Relaxed structures: PtAl

In PtAl, one Al atom in 32 was replaced by V or Ir. All runs used one cell of 64 atoms, in which the atoms and the lattice relaxed.

PtAl (P213), relaxed in r2SCAN+D3(BJ):
{"group": "P2_13", "cell": {"a": 4.857}, "sites": [["Al", "4a", 0.1557, 0.6557, 0.8443], ["Pt", "4a", 0.1549, 0.8451, 0.3451]]}

V substituting for Al in PtAl (P213), 1 in 32, relaxed in r2SCAN:
{"group": "R3", "cell": {"a": 13.786, "c": 16.965}, "sites": [["Al", "3a", 0, 0, 0.7023], ["Al", "9b", 0.02, 0.6351, 0.4324], ["Al", "9b", 0.0203, 0.1354, 0.9302], ["Al", "9b", 0.0206, 0.6351, 0.9328], ["Al", "9b", 0.0212, 0.1361, 0.4338], ["Al", "9b", 0.0304, 0.2183, 0.2665], ["Al", "9b", 0.0314, 0.2188, 0.7651], ["Al", "9b", 0.1664, 0.8331, 0.5361], ["Al", "9b", 0.1665, 0.833, 0.0368], ["Al", "9b", 0.1868, 0.4679, 0.7654], ["Al", "9b", 0.187, 0.4682, 0.2663], ["Pt", "3a", 0, 0, 0.0424], ["Pt", "3a", 0, 0, 0.5471], ["Pt", "9b", 0.0007, 0.5008, 0.0472], ["Pt", "9b", 0.0007, 0.5008, 0.5473], ["Pt", "9b", 0.0509, 0.8563, 0.1529], ["Pt", "9b", 0.0517, 0.3533, 0.1518], ["Pt", "9b", 0.0521, 0.8534, 0.6507], ["Pt", "9b", 0.0522, 0.3545, 0.6512], ["Pt", "9b", 0.1331, 0.1123, 0.3185], ["Pt", "9b", 0.1355, 0.1148, 0.8163], ["Pt", "9b", 0.146, 0.6981, 0.651], ["Pt", "9b", 0.1463, 0.6996, 0.1513], ["V", "3a", 0, 0, 0.1983]]}

V substituting for Al in PtAl (P213), 1 in 32, relaxed in PBEsol:
{"group": "R3", "cell": {"a": 13.757, "c": 16.923}, "sites": [["Al", "3a", 0, 0, 0.7022], ["Al", "9b", 0.0201, 0.6351, 0.4324], ["Al", "9b", 0.0203, 0.1354, 0.9303], ["Al", "9b", 0.0205, 0.6351, 0.9328], ["Al", "9b", 0.0211, 0.1359, 0.4337], ["Al", "9b", 0.0304, 0.218, 0.2663], ["Al", "9b", 0.0314, 0.2188, 0.7652], ["Al", "9b", 0.1664, 0.8329, 0.0367], ["Al", "9b", 0.1665, 0.8331, 0.5361], ["Al", "9b", 0.1869, 0.4683, 0.7656], ["Al", "9b", 0.187, 0.4682, 0.2663], ["Pt", "3a", 0, 0, 0.0431], ["Pt", "3a", 0, 0, 0.5476], ["Pt", "9b", 0.0007, 0.5008, 0.0476], ["Pt", "9b", 0.0008, 0.5008, 0.5477], ["Pt", "9b", 0.0504, 0.8554, 0.1527], ["Pt", "9b", 0.0514, 0.3527, 0.1516], ["Pt", "9b", 0.0518, 0.8529, 0.6505], ["Pt", "9b", 0.0519, 0.3539, 0.6512], ["Pt", "9b", 0.1324, 0.1124, 0.318], ["Pt", "9b", 0.1353, 0.115, 0.8162], ["Pt", "9b", 0.1467, 0.6985, 0.6509], ["Pt", "9b", 0.1469, 0.6998, 0.1511], ["V", "3a", 0, 0, 0.1983]]}

V substituting for Al in PtAl (P213), 1 in 32, relaxed in r2SCAN+D3(BJ):
{"group": "R3", "cell": {"a": 13.722, "c": 16.888}, "sites": [["Al", "3a", 0, 0, 0.7022], ["Al", "9b", 0.0199, 0.635, 0.4324], ["Al", "9b", 0.0202, 0.1354, 0.9302], ["Al", "9b", 0.0205, 0.635, 0.9328], ["Al", "9b", 0.0211, 0.136, 0.4338], ["Al", "9b", 0.0305, 0.2183, 0.2665], ["Al", "9b", 0.0315, 0.2188, 0.7651], ["Al", "9b", 0.1664, 0.833, 0.536], ["Al", "9b", 0.1665, 0.833, 0.0367], ["Al", "9b", 0.1867, 0.4678, 0.7654], ["Al", "9b", 0.1869, 0.4682, 0.2663], ["Pt", "3a", 0, 0, 0.0426], ["Pt", "3a", 0, 0, 0.5472], ["Pt", "9b", 0.0006, 0.5008, 0.0473], ["Pt", "9b", 0.0007, 0.5008, 0.5474], ["Pt", "9b", 0.0508, 0.8561, 0.1528], ["Pt", "9b", 0.0517, 0.3533, 0.1517], ["Pt", "9b", 0.052, 0.8533, 0.6506], ["Pt", "9b", 0.0522, 0.3544, 0.6512], ["Pt", "9b", 0.1331, 0.1124, 0.3185], ["Pt", "9b", 0.1354, 0.1148, 0.8163], ["Pt", "9b", 0.1462, 0.6981, 0.651], ["Pt", "9b", 0.1464, 0.6996, 0.1512], ["V", "3a", 0, 0, 0.1983]]}

V substituting for Al in PtAl (P213), 1 in 32, relaxed in HSE06:
{"group": "R3", "cell": {"a": 13.759, "c": 16.949}, "sites": [["Al", "3a", 0, 0, 0.7023], ["Al", "9b", 0.02, 0.635, 0.4324], ["Al", "9b", 0.0204, 0.1354, 0.9301], ["Al", "9b", 0.0207, 0.6351, 0.9327], ["Al", "9b", 0.0215, 0.1362, 0.4338], ["Al", "9b", 0.0302, 0.2182, 0.2664], ["Al", "9b", 0.0312, 0.2188, 0.765], ["Al", "9b", 0.1663, 0.8329, 0.5362], ["Al", "9b", 0.1666, 0.8332, 0.0369], ["Al", "9b", 0.1866, 0.4676, 0.7653], ["Al", "9b", 0.1872, 0.4682, 0.2663], ["Pt", "3a", 0, 0, 0.0434], ["Pt", "3a", 0, 0, 0.548], ["Pt", "9b", 0.0008, 0.501, 0.0482], ["Pt", "9b", 0.0009, 0.501, 0.5483], ["Pt", "9b", 0.05, 0.856, 0.153], ["Pt", "9b", 0.0511, 0.352, 0.1515], ["Pt", "9b", 0.0514, 0.852, 0.6503], ["Pt", "9b", 0.0515, 0.3531, 0.6509], ["Pt", "9b", 0.1323, 0.1126, 0.3181], ["Pt", "9b", 0.1348, 0.1154, 0.8159], ["Pt", "9b", 0.1473, 0.6989, 0.6508], ["Pt", "9b", 0.1475, 0.7006, 0.1508], ["V", "3a", 0, 0, 0.198]]}

Ir substituting for Al in PtAl (P213), 1 in 32, relaxed in r2SCAN:
{"group": "R3", "cell": {"a": 13.78, "c": 17.008}, "sites": [["Al", "3a", 0, 0, 0.7018], ["Al", "9b", 0.0016, 0.5004, 0.7029], ["Al", "9b", 0.0197, 0.635, 0.9334], ["Al", "9b", 0.0211, 0.137, 0.4343], ["Al", "9b", 0.0211, 0.1351, 0.9297], ["Al", "9b", 0.0221, 0.6358, 0.4313], ["Al", "9b", 0.0305, 0.2118, 0.2641], ["Al", "9b", 0.0327, 0.2203, 0.7645], ["Al", "9b", 0.1655, 0.3339, 0.5358], ["Al", "9b", 0.1853, 0.4663, 0.2659], ["Al", "9b", 0.1889, 0.0499, 0.1029], ["Ir", "3a", 0, 0, 0.2024], ["Pt", "3a", 0, 0, 0.0385], ["Pt", "3a", 0, 0, 0.5486], ["Pt", "9b", 0.0001, 0.5009, 0.5472], ["Pt", "9b", 0.0006, 0.5001, 0.0469], ["Pt", "9b", 0.0497, 0.351, 0.1512], ["Pt", "9b", 0.0512, 0.3552, 0.6515], ["Pt", "9b", 0.0525, 0.8539, 0.6497], ["Pt", "9b", 0.0529, 0.8451, 0.1501], ["Pt", "9b", 0.1354, 0.1144, 0.8152], ["Pt", "9b", 0.1399, 0.1168, 0.3238], ["Pt", "9b", 0.1473, 0.7004, 0.6503], ["Pt", "9b", 0.1478, 0.6981, 0.1522]]}

Ir substituting for Al in PtAl (P213), 1 in 32, relaxed in PBEsol:
{"group": "R3", "cell": {"a": 13.748, "c": 16.973}, "sites": [["Al", "3a", 0, 0, 0.7017], ["Al", "9b", 0.0017, 0.5006, 0.7028], ["Al", "9b", 0.0197, 0.6351, 0.9334], ["Al", "9b", 0.0209, 0.1369, 0.4343], ["Al", "9b", 0.0212, 0.1351, 0.9298], ["Al", "9b", 0.0221, 0.6358, 0.4313], ["Al", "9b", 0.0303, 0.2115, 0.2642], ["Al", "9b", 0.0329, 0.2205, 0.7645], ["Al", "9b", 0.1655, 0.3341, 0.5358], ["Al", "9b", 0.1854, 0.4662, 0.2659], ["Al", "9b", 0.1888, 0.0498, 0.1028], ["Ir", "3a", 0, 0, 0.2025], ["Pt", "3a", 0, 0, 0.039], ["Pt", "3a", 0, 0, 0.5489], ["Pt", "9b", 0.0002, 0.5009, 0.5476], ["Pt", "9b", 0.0006, 0.4999, 0.0473], ["Pt", "9b", 0.0494, 0.3503, 0.1511], ["Pt", "9b", 0.0508, 0.3547, 0.6512], ["Pt", "9b", 0.0523, 0.8534, 0.6495], ["Pt", "9b", 0.0526, 0.8448, 0.1503], ["Pt", "9b", 0.135, 0.1144, 0.815], ["Pt", "9b", 0.1395, 0.1172, 0.3237], ["Pt", "9b", 0.148, 0.7009, 0.6503], ["Pt", "9b", 0.1481, 0.6984, 0.152]]}

Ir substituting for Al in PtAl (P213), 1 in 32, relaxed in r2SCAN+D3(BJ):
{"group": "R3", "cell": {"a": 13.717, "c": 16.93}, "sites": [["Al", "3a", 0, 0, 0.7017], ["Al", "9b", 0.0018, 0.5005, 0.7028], ["Al", "9b", 0.0196, 0.635, 0.9334], ["Al", "9b", 0.021, 0.1369, 0.4343], ["Al", "9b", 0.021, 0.135, 0.9298], ["Al", "9b", 0.022, 0.6357, 0.4313], ["Al", "9b", 0.0305, 0.212, 0.2642], ["Al", "9b", 0.0327, 0.2203, 0.7646], ["Al", "9b", 0.1656, 0.3339, 0.5357], ["Al", "9b", 0.1852, 0.4663, 0.2659], ["Al", "9b", 0.1893, 0.0499, 0.1027], ["Ir", "3a", 0, 0, 0.2026], ["Pt", "3a", 0, 0, 0.0388], ["Pt", "3a", 0, 0, 0.5486], ["Pt", "9b", 0.0002, 0.5009, 0.5473], ["Pt", "9b", 0.0006, 0.5, 0.047], ["Pt", "9b", 0.0497, 0.351, 0.1512], ["Pt", "9b", 0.0512, 0.3551, 0.6514], ["Pt", "9b", 0.0523, 0.8538, 0.6497], ["Pt", "9b", 0.0528, 0.8452, 0.1501], ["Pt", "9b", 0.1353, 0.1144, 0.8152], ["Pt", "9b", 0.14, 0.117, 0.3238], ["Pt", "9b", 0.1475, 0.7005, 0.6503], ["Pt", "9b", 0.1478, 0.6982, 0.1521]]}

Ir substituting for Al in PtAl (P213), 1 in 32, relaxed in HISS:
{"group": "R3", "cell": {"a": 13.71, "c": 16.942}, "sites": [["Al", "3a", 0, 0, 0.702], ["Al", "9b", 0.0021, 0.5005, 0.7031], ["Al", "9b", 0.0198, 0.6351, 0.9331], ["Al", "9b", 0.0213, 0.135, 0.9296], ["Al", "9b", 0.0215, 0.137, 0.4341], ["Al", "9b", 0.0215, 0.6353, 0.4312], ["Al", "9b", 0.0304, 0.2122, 0.2641], ["Al", "9b", 0.0325, 0.2204, 0.7644], ["Al", "9b", 0.1656, 0.3339, 0.5359], ["Al", "9b", 0.1856, 0.4664, 0.2658], ["Al", "9b", 0.1887, 0.0499, 0.1031], ["Ir", "3a", 0, 0, 0.2032], ["Pt", "3a", 0, 0, 0.039], ["Pt", "3a", 0, 0, 0.55], ["Pt", "9b", 0.0002, 0.5011, 0.5486], ["Pt", "9b", 0.0007, 0.5005, 0.0484], ["Pt", "9b", 0.0489, 0.3495, 0.1507], ["Pt", "9b", 0.0499, 0.353, 0.6508], ["Pt", "9b", 0.0515, 0.852, 0.6492], ["Pt", "9b", 0.0523, 0.8451, 0.1502], ["Pt", "9b", 0.1344, 0.1155, 0.8147], ["Pt", "9b", 0.1397, 0.1174, 0.3234], ["Pt", "9b", 0.1489, 0.7015, 0.6499], ["Pt", "9b", 0.1496, 0.6997, 0.1517]]}

Ir substituting for Al in PtAl (P213), 1 in 32, relaxed in HSE06:
{"group": "R3", "cell": {"a": 13.753, "c": 16.996}, "sites": [["Al", "3a", 0, 0, 0.7019], ["Al", "9b", 0.0021, 0.5006, 0.7031], ["Al", "9b", 0.0198, 0.6351, 0.9332], ["Al", "9b", 0.0213, 0.135, 0.9296], ["Al", "9b", 0.0215, 0.1371, 0.4342], ["Al", "9b", 0.0217, 0.6355, 0.4312], ["Al", "9b", 0.0304, 0.2118, 0.2641], ["Al", "9b", 0.0326, 0.2206, 0.7644], ["Al", "9b", 0.1655, 0.3339, 0.5359], ["Al", "9b", 0.1855, 0.4663, 0.2659], ["Al", "9b", 0.1884, 0.0499, 0.1031], ["Ir", "3a", 0, 0, 0.203], ["Pt", "3a", 0, 0, 0.0388], ["Pt", "3a", 0, 0, 0.5497], ["Pt", "9b", 0.0002, 0.501, 0.5482], ["Pt", "9b", 0.0007, 0.5004, 0.048], ["Pt", "9b", 0.0491, 0.3497, 0.1508], ["Pt", "9b", 0.0501, 0.3536, 0.651], ["Pt", "9b", 0.0518, 0.8525, 0.6493], ["Pt", "9b", 0.0524, 0.845, 0.1502], ["Pt", "9b", 0.1347, 0.1151, 0.8147], ["Pt", "9b", 0.1399, 0.1174, 0.3237], ["Pt", "9b", 0.1486, 0.7014, 0.65], ["Pt", "9b", 0.1492, 0.6993, 0.1518]]}
